Relaxed structures: CdSnGePAs

In CdSnGePAs, every Cd atom was replaced by Zn, Hg or Pb. Each began in the structure of CdSnGePAs, and the atoms and the lattice relaxed within its symmetry.

CdSnGePAs (P1), relaxed in PBEsol (our DFT code):
5
Lattice="3.8892 -0.0002 0.0022 -0.1193 5.0287 0.0016 -0.0307 -2.4945 6.0193" pbc="T T T"
Cd 0.024 0.001 -0.001
Sn 2.885 1.788 1.929
As 0.942 3.57 2.014
P 2.905 0.826 4.323
Ge 0.954 -0.639 4.351

CdSnGePAs (P1), relaxed in optB86b-vdW (VASP):
5
Lattice="3.9274 0.0032 0.0026 -0.1161 5.102 -0.0011 -0.0325 -2.5341 6.0953" pbc="T T T"
Cd 3.785 5.101 0.009
Sn 2.931 1.826 1.951
As 0.968 3.624 2.032
Ge 0.976 -0.659 4.417
P 2.943 0.841 4.363

CdSnGePAs (P1), relaxed in SOGGA (VASP):
5
Lattice="3.8621 -0.001 0.005 -0.1196 5.0077 0.0056 -0.0255 -2.4792 5.9962" pbc="T T T"
Sn 2.863 1.774 1.925
As 0.939 3.561 2.01
Ge 0.949 -0.632 4.336
P 2.881 0.827 4.314
Cd 0.006 -2.477 5.994

CdSnGePAs (P1), relaxed in r2SCAN+rVV10 (our DFT code):
5
Lattice="3.885 0.0082 0.0085 -0.1084 5.0578 -0.0022 -0.0263 -2.5135 6.0497" pbc="T T T"
Cd 0.022 0.015 0.001
Sn 2.894 1.811 1.96
As 0.947 3.577 2.028
P 2.91 0.829 4.343
Ge 0.963 -0.645 4.354

CdSnGePAs (P1), relaxed in HSE06 (our DFT code):
5
Lattice="3.8974 0.0061 0.0054 -0.1114 5.0732 -0.0073 -0.0298 -2.5271 6.094" pbc="T T T"
Cd 0.014 0.015 0.003
Sn 2.902 1.816 1.983
As 0.946 3.581 2.043
Ge 0.964 -0.649 4.375
P 2.92 0.824 4.357

CdSnGePAs (P1), relaxed in LDA (CP2K):
5
Lattice="3.849 0.0021 0.0074 -0.1151 4.988 -0.0031 -0.0236 -2.4797 5.9769" pbc="T T T"
Cd 3.846 0.023 0.017
Sn 2.868 1.783 1.938
As 0.94 3.531 1.984
Ge 0.957 -0.65 4.307
P 2.889 0.81 4.29

ZnSnGePAs (P1), relaxed in PBEsol (our DFT code):
5
Lattice="3.9441 -0.0014 -0.0069 -0.1236 4.7461 0.0026 -0.0439 -2.3532 5.73" pbc="T T T"
Sn 2.912 1.647 1.745
As 0.945 3.415 1.85
Ge 0.944 -0.624 4.219
P 2.93 0.824 4.188
Zn -0.112 2.367 5.724

ZnSnGePAs (P1), relaxed in optB86b-vdW (VASP):
5
Lattice="3.98 0.0012 -0.0088 -0.1216 4.8185 0.0015 -0.0485 -2.3906 5.8058" pbc="T T T"
Sn 2.947 1.678 1.766
As 0.96 3.465 1.872
P 2.958 0.845 4.233
Ge 0.955 -0.64 4.279
Zn -0.135 2.397 5.804

ZnSnGePAs (P1), relaxed in SOGGA (VASP):
5
Lattice="3.9227 -0.0008 -0.0052 -0.1223 4.7155 0.0041 -0.0416 -2.3362 5.7064" pbc="T T T"
Sn 2.894 1.629 1.736
As 0.944 3.398 1.845
Ge 0.941 -0.616 4.207
P 2.909 0.823 4.174
Zn -0.102 2.353 5.7

ZnSnGePAs (P1), relaxed in r2SCAN+rVV10 (our DFT code):
5
Lattice="3.9349 0.0037 -0.003 -0.1172 4.7808 -0.0018 -0.0412 -2.3757 5.756" pbc="T T T"
Sn 2.914 1.668 1.771
As 0.942 3.426 1.858
Ge 0.948 -0.637 4.219
P 2.934 0.827 4.204
Zn -0.11 2.393 5.75

ZnSnGePAs (P1), relaxed in HSE06 (our DFT code):
5
Lattice="3.9328 0.0028 -0.0054 -0.1182 4.827 -0.0016 -0.0441 -2.3985 5.7992" pbc="T T T"
Sn 2.913 1.693 1.795
As 0.94 3.451 1.882
Ge 0.949 -0.636 4.241
P 2.932 0.828 4.217
Zn -0.121 2.414 5.795

HgSnGePAs (Pm), relaxed in PBEsol (our DFT code):
{"group": "Pm", "cell": {"a": 5.066, "b": 3.916, "c": 6.416, "beta": 110.12}, "sites": [["As", "1a", 0.4472, 0, 0.3254], ["Ge", "1a", 0.5124, 0, 0.7345], ["Hg", "1b", 0.9933, 0.5, 0.9957], ["P", "1b", 0.205, 0.5, 0.7038], ["Sn", "1b", 0.7947, 0.5, 0.3354]]}

HgSnGePAs (Pm), relaxed in optB86b-vdW (VASP):
{"group": "Pm", "cell": {"a": 5.16, "b": 3.96, "c": 6.479, "beta": 109.6}, "sites": [["As", "1a", 0.4512, 0, 0.3247], ["Ge", "1a", 0.5094, 0, 0.7351], ["Hg", "1b", 0.9956, 0.5, 0.9979], ["P", "1b", 0.2014, 0.5, 0.7008], ["Sn", "1b", 0.7949, 0.5, 0.3362]]}

HgSnGePAs (started in Pm), relaxed in SOGGA (VASP):
5
Lattice="3.896 0.0462 0.0308 -0.0591 5.0137 -0.105 -0.0165 -2.6144 6.0348" pbc="T T T"
As 1.161 3.599 1.872
Sn 3.129 1.878 1.985
P 3.126 0.683 4.232
Ge 1.194 -0.819 4.428
Hg 3.153 -2.55 6.027

HgSnGePAs (started in Pm), relaxed in r2SCAN+rVV10 (our DFT code):
5
Lattice="3.9023 0.0467 0.0312 -0.059 5.1483 -0.2305 -0.0157 -2.8321 6.2258" pbc="T T T"
As 1.165 3.543 1.859
Sn 3.135 1.85 2.015
P 3.132 0.642 4.264
Ge 1.196 -0.865 4.5
Hg 3.156 -2.763 6.23

HgSnGePAs (Pm), relaxed in HSE06 (our DFT code):
{"group": "Pm", "cell": {"a": 5.216, "b": 3.915, "c": 6.455, "beta": 107.13}, "sites": [["As", "1a", 0.4721, 0, 0.3322], ["Ge", "1a", 0.4894, 0, 0.7267], ["Hg", "1b", 0.9951, 0.5, 0.9979], ["P", "1b", 0.1909, 0.5, 0.6945], ["Sn", "1b", 0.8051, 0.5, 0.3433]]}

PbSnGePAs (started in P1), relaxed in PBEsol (our DFT code) (doubtful: it relaxed to a cell whose proportions differ from the given one's by over 8%):
{"group": "Cm", "cell": {"a": 14.253, "b": 3.89, "c": 4.985, "beta": 110.34}, "sites": [["As", "2a", 0.1775, 0, 0.8708], ["Ge", "2a", 0.3535, 0, 0.2013], ["P", "2a", 0.3564, 0.5, 0.505], ["Pb", "2a", 0.0023, 0, 0.0625], ["Sn", "2a", 0.1749, 0.5, 0.5025]]}

PbSnGePAs (P1), relaxed in optB86b-vdW (VASP):
5
Lattice="3.8976 0.0459 -0.5652 -0.0584 5.0483 0.0035 -0.9523 -2.5233 6.9568" pbc="T T T"
Sn 2.273 1.706 1.997
As 0.309 3.519 2.319
P 2.636 0.817 4.423
Ge 0.701 -0.732 4.68
Pb -0.943 -2.21 6.951

PbSnGePAs (P1), relaxed in SOGGA (VASP):
5
Lattice="3.8385 0.0447 -0.5564 -0.0582 4.8386 -0.0037 -0.9226 -2.4296 6.9533" pbc="T T T"
Sn 2.248 1.588 2.025
As 0.308 3.392 2.308
P 2.608 0.776 4.44
Ge 0.697 -0.739 4.657
Pb -0.916 -2.078 6.933

PbSnGePAs (P1), relaxed in r2SCAN+rVV10 (our DFT code):
5
Lattice="3.8313 0.0471 -0.5568 -0.0546 5.115 0.0157 -0.9376 -2.5401 6.8468" pbc="T T T"
Sn 2.235 1.774 1.971
As 0.308 3.562 2.317
P 2.589 0.819 4.345
Ge 0.688 -0.708 4.6
Pb -0.928 -2.252 6.841

PbSnGePAs (P1), relaxed in HSE06 (our DFT code):
5
Lattice="3.8556 0.0454 -0.5585 -0.0577 5.0787 0.0099 -0.9315 -2.5294 6.9426" pbc="T T T"
Sn 2.256 1.757 2.021
As 0.314 3.539 2.35
P 2.611 0.81 4.395
Ge 0.697 -0.709 4.65
Pb -0.922 -2.251 6.937

PbSnGePAs (P1), relaxed in LDA (CP2K):
5
Lattice="3.7953 0.0442 -0.5504 -0.0614 4.9984 -0.0173 -0.9299 -2.5245 6.7486" pbc="T T T"
Pb 0.009 0.282 0
Sn 2.209 1.699 1.916
As 0.296 3.47 2.226
P 2.561 0.79 4.274
Ge 0.681 -0.731 4.548

PbSnGePAs (P1), held on the lattice of CdSnGePAs, relaxed in r2SCAN (our DFT code):
5
Lattice="3.9036 0.0075 0.0079 -0.1098 5.0841 -0.0064 -0.0269 -2.5315 6.0846" pbc="T T T"
Sn 2.709 1.69 1.902
As 0.735 3.434 2.228
Ge 0.729 -0.432 4.332
P 2.68 0.985 4.345
Pb 0.779 2.479 6.019

PbSnGePAs (P1), held on the lattice of CdSnGePAs, relaxed in PBEsol (our DFT code):
5
Lattice="3.8891 -0.0002 0.0022 -0.1193 5.0289 0.0014 -0.0307 -2.4948 6.0192" pbc="T T T"
Sn 2.74 1.607 1.87
As 0.777 3.381 2.188
Ge 0.696 -0.398 4.269
P 2.637 1.021 4.355
Pb 0.709 2.47 5.955

PbSnGePAs (P1), held on the lattice of CdSnGePAs, relaxed in optB86b-vdW (VASP):
5
Lattice="3.9276 0.0033 0.0029 -0.1159 5.1019 -0.0013 -0.0321 -2.5343 6.0955" pbc="T T T"
Sn 2.76 1.648 1.874
As 0.778 3.429 2.226
Ge 0.711 -0.41 4.353
P 2.672 1.048 4.378
Pb 0.724 2.479 6.035

PbSnGePAs (P1), held on the lattice of CdSnGePAs, relaxed in SOGGA (VASP):
5
Lattice="3.8614 -0.001 0.0049 -0.1195 5.0091 0.0058 -0.0257 -2.4796 5.9955" pbc="T T T"
Sn 2.737 1.582 1.864
As 0.79 3.367 2.182
Ge 0.682 -0.388 4.247
P 2.61 1.03 4.353
Pb 0.699 2.473 5.936

PbSnGePAs (P1), held on the lattice of CdSnGePAs, relaxed in r2SCAN+rVV10 (our DFT code):
5
Lattice="3.8849 0.0082 0.0084 -0.1084 5.0582 -0.0022 -0.0263 -2.5136 6.0496" pbc="T T T"
Sn 2.711 1.667 1.884
As 0.747 3.413 2.217
Ge 0.725 -0.423 4.303
P 2.665 0.995 4.335
Pb 0.751 2.48 5.993

PbSnGePAs (P1), held on the lattice of CdSnGePAs, relaxed in HSE06 (our DFT code):
5
Lattice="3.8978 0.0061 0.0052 -0.1114 5.073 -0.007 -0.0302 -2.5268 6.094" pbc="T T T"
Sn 2.703 1.683 1.902
As 0.732 3.432 2.235
Ge 0.723 -0.427 4.348
P 2.672 0.984 4.336
Pb 0.775 2.461 6.025
